Magnetic moments of CrPdGe (Pnma)

The starting structure is that of TiCuSi (Pnma), with Ti replaced by Cr, Si replaced by Ge, and Cu replaced by Pd.

Method
VASP relaxed the atoms and the lattice in PBE, with PBE PAW potentials (Cr_pv, Ge_d, Pd), a 520 eV cutoff, Gaussian smearing of 0.1 eV and 5×7×4 k-points along the computed cell's own vectors. The spins are collinear and spin–orbit coupling is left out, so no moment has an orbital part. An atom's moment is the part within a sphere round it, so the atoms' moments needn't add up to the cell's. In a test, such moments on V to Ni lay typically 0.2 to 0.4 μB from measured ordered moments. In a test, a search of spin orders like the one below ended with antiparallel spins for three in four known antiferromagnets, and with parallel ones for seven in eight ferromagnets.

Computing times, on virtual CPUs of a shared Intel Xeon server
Method | k-points | Work | Runs | Total CPU time
PBE (VASP) | 5×7×4 | 1 cell of 12 atoms, relaxed | 10 | 6.9 h
A total includes any relaxation, mostly from another method's geometry, and further runs for band edges, spin states, other properties or references, whose cells and meshes can differ.

The PBE formation energy is against the pure elements, each relaxed by the same method, and has no fitted corrections. In a test on known compounds, such values lay typically 0.05 eV per atom from measured enthalpies, and over 0.18 in one case of ten. It doesn't show whether the crystal is stable against other compounds.

Results
Property | Method and value
Net spin moment of the 12-atom cell | PBE gives 0.00 μB
Formation energy | PBE gives −0.164 eV/atom
Volume | PBE gives 15.48 Å³ per atom

In PBE the state given has antiparallel spins that cancel, and no gap or one of under 0.1 eV. Its spins started with sizes of 3 μB on Cr. The crystal was first relaxed from a start with parallel spins, and two other patterns of signs were then tried at that geometry. The lower lay 15 meV per atom of Cr below the first state, so it was relaxed in its turn and is the one given. The first had parallel spins, with a net moment of 12.90 μB for this cell. An order that wasn't tried may lie lower. The relaxation kept the symmetry of the atoms and their starting spins. Any distortions of under 0.02 Å were then averaged out.

Structure
The crystal is orthorhombic (Pnma). Its 12-atom cell in fractional coordinates:
a, b, c = 6.211, 3.896, 7.677 Å; α, β, γ = 90°, 90°, 90°
Cr 0.4704 0.75 0.3253
Cr 0.0296 0.25 0.8253
Cr 0.9704 0.75 0.1747
Cr 0.5296 0.25 0.6747
Ge 0.2539 0.25 0.1288
Ge 0.7539 0.25 0.3712
Ge 0.7461 0.75 0.8712
Ge 0.2461 0.75 0.6288
Pd 0.6554 0.25 0.0621
Pd 0.1554 0.25 0.4379
Pd 0.8446 0.75 0.5621
Pd 0.3446 0.75 0.9379

Spin moments in μB, in the same order of atoms:
PBE: 3.19 3.19 −3.19 −3.19 −0.01 0.01 0.01 −0.01 0.00 0.00 0.00 0.00